Relaxed structures: KLaGeSe4

One point defect at a time was put into KLaGeSe4: Ge-on-Se antisite (site 1 of 4); K interstitial. The perfect cell has 28 atoms. Its lattice was held, and the atoms relaxed.

A neutral Ge-on-Se antisite (site 1 of 4) in KLaGeSe4 (P21), 28-atom cell, spin-polarized, relaxed in r2SCAN:
28
Lattice="4.2064 0 8.6298 -6.9666 7.119 -0.0121 -6.9666 -7.119 -0.0121" pbc="T T T"
La -9.017 -3.479 0.483
La -8.972 3.622 0.539
Se -0.759 -0.561 0.668
Se -7.717 -0.454 0.665
Ge -5.586 3.457 1.433
Ge -5.531 -3.723 1.609
Se -11.153 -1.766 1.886
Se -4.183 -1.805 1.921
Se -4.012 1.7 1.922
Se -10.931 1.685 2.033
Se -7.371 -3.739 3.028
Se -7.319 3.402 3.042
K 0.478 0.006 3.789
K -6.459 0.059 3.775
K -3.465 3.583 4.681
K -3.228 -3.586 4.878
Se -9.333 -0.17 5.615
Se -2.367 -0.229 5.618
Se -5.778 -1.866 6.626
Se 1.222 -1.908 6.638
Se -5.493 1.782 6.777
Se 1.418 1.753 6.77
Ge -4.191 -0.161 7.055
Ge 2.768 -0.169 7.066
Ge -1.857 3.232 7.653
Se -1.985 -4.062 7.998
La -0.698 -0.041 8.151
La -7.687 0.076 8.17

A neutral Ge-on-Se antisite (site 1 of 4) in KLaGeSe4 (P21), 28-atom cell, spin-polarized, relaxed in PBEsol:
28
Lattice="4.0893 0 8.553 -6.8453 6.9977 0.0234 -6.8453 -6.9977 0.0234" pbc="T T T"
La -8.883 -3.413 0.537
La -8.78 3.529 0.565
Se -0.737 -0.59 0.697
Se -7.603 -0.424 0.728
Ge -5.469 3.389 1.424
Ge -5.421 -3.656 1.619
Se -4.046 -1.755 1.936
Se -10.939 -1.693 1.945
Se -3.894 1.633 1.953
Se -10.691 1.623 2.062
Se -7.245 -3.659 3.064
Se -7.18 3.347 3.066
K -6.337 0.048 3.789
K 0.47 0.022 3.773
K -3.477 3.542 4.658
K -3.226 -3.533 4.852
Se -2.353 -0.229 5.591
Se -9.224 -0.143 5.609
Se -5.798 -1.871 6.625
Se 1.11 -1.915 6.601
Se -5.475 1.792 6.736
Se 1.275 1.76 6.739
Ge -4.182 -0.161 7.027
Ge 2.654 -0.163 7.023
Ge -1.762 3.197 7.539
Se -2.016 -4.002 7.933
La -0.735 -0.053 8.126
La -7.606 0.073 8.156

A neutral K interstitial in KLaGeSe4 (P21), 28-atom cell, relaxed in r2SCAN:
29
Lattice="4.2064 0 8.6298 -6.9666 7.119 -0.0121 -6.9666 -7.119 -0.0121" pbc="T T T"
La -9.024 3.579 0.379
La -9.01 -3.512 0.467
Se -0.566 -0.732 0.486
Se -7.808 -0.572 0.731
Ge -5.617 3.518 1.527
Ge -5.53 -3.834 1.598
Se -11.126 -1.737 1.727
Se -4.232 -1.813 1.935
Se -10.815 1.599 1.864
Se -4.148 1.729 2.076
Se -7.426 -4.05 3.021
Se -7.451 3.679 2.99
K -1.879 0.028 3.05
K -6.555 0.068 3.771
K 1.293 0.023 3.96
K -3.241 3.749 4.841
K -3.307 -3.746 4.86
Se -9.425 -0.089 5.453
Se -2.311 -0.65 5.881
Se -5.836 -1.957 6.586
Se 1.159 -1.917 6.62
Se -5.431 1.731 6.607
Se 1.364 1.739 6.854
Ge 2.742 -0.186 7.024
Ge -4.254 -0.277 7.098
Se -2.038 -4.137 7.977
La -7.652 0.113 8.017
Se -2.069 2.906 7.951
La -0.766 0.012 8.29

A neutral K interstitial in KLaGeSe4 (P21), 28-atom cell, relaxed in PBEsol:
29
Lattice="4.0893 0 8.553 -6.8453 6.9977 0.0234 -6.8453 -6.9977 0.0234" pbc="T T T"
La -8.881 3.523 0.424
La -8.855 -3.472 0.509
Se -0.538 -0.747 0.523
Se -7.666 -0.581 0.787
Ge -5.518 3.486 1.521
Ge -5.422 -3.771 1.605
Se -10.878 -1.662 1.765
Se -10.588 1.536 1.906
Se -4.148 -1.749 1.964
Se -4.058 1.68 2.075
Se -7.328 3.674 3.021
Se -7.289 -3.977 3.052
K -1.812 0.03 3.076
K -6.452 0.095 3.784
K 1.305 0.009 3.937
K -3.324 -3.688 4.827
K -3.222 3.698 4.82
Se -9.293 -0.067 5.462
Se -2.304 -0.701 5.856
Se -5.828 -1.972 6.577
Se 1.051 -1.915 6.576
Se -5.408 1.751 6.579
Se 1.247 1.754 6.787
Ge 2.639 -0.17 6.988
Ge -4.242 -0.275 7.075
Se -2.045 -4.077 7.91
Se -2.102 2.827 7.88
La -7.554 0.104 7.992
La -0.796 0.002 8.236
